Relaxed structures from a DFT study of interstitial As in Te (P3121)

They can include metastable forms and reference structures, such as a clean host or a free molecule. Learned potentials proposed many of the starting structures, and made any amorphous part.

A periodic cell (AsTe54, charge -1), relaxed in DD-RSH-CAM:
55
Lattice="-13.4167 0 0 -6.7084 -11.6192 0 -6.7084 3.8731 11.8911" pbc="T T T"
As -16.567 -9.149 1.303
Te -14.474 -3.802 1.912
Te -12.379 -0.234 1.945
Te -3.304 -0.015 1.939
Te -7.701 -7.752 2.002
Te -11.871 -7.653 2.042
Te -9.958 -3.842 2.005
Te -5.611 -3.79 1.999
Te -7.731 -0.145 1.962
Te -16.604 -6.849 2.436
Te -9.691 0.975 3.671
Te -16.208 -2.849 3.901
Te -14.021 0.904 3.925
Te -4.997 1.024 3.923
Te -9.42 -6.685 3.991
Te -11.742 -2.921 3.968
Te -7.37 -2.753 3.972
Te -13.543 -6.674 4.052
Te -18.812 -6.465 4.118
Te -14.036 -8.943 5.919
Te -18.571 -8.691 5.894
Te -16.238 -4.92 5.919
Te -18.466 -1.053 5.929
Te -22.913 -8.819 5.976
Te -11.71 -5.131 6.021
Te -7.401 -4.87 6.021
Te -9.633 -1.235 5.969
Te -14.003 -1.125 5.957
Te -7.821 0.004 7.817
Te -12.351 -7.878 7.91
Te -21.149 -7.751 7.944
Te -16.751 -7.724 7.857
Te -14.425 -3.916 7.906
Te -18.873 -3.804 7.904
Te -12.168 -0.055 7.891
Te -16.667 0.018 7.908
Te -9.997 -3.946 8.062
Te -14.217 -6.894 9.768
Te -18.454 -6.633 9.837
Te -16.159 -2.852 9.85
Te -13.945 1.01 9.832
Te -9.599 1.005 9.77
Te -22.937 -6.725 9.859
Te -20.536 -2.719 9.868
Te -18.438 1.036 9.852
Te -11.797 -3.131 10.008
Te -7.503 2.611 11.818
Te -12.107 -5.384 11.883
Te -16.176 -4.931 11.867
Te -20.351 -4.713 11.879
Te -18.387 -1.029 11.89
Te -14.013 -1.033 11.883
Te -9.634 -1.031 11.859
Te -16.205 2.76 11.854
Te -11.809 2.849 11.853
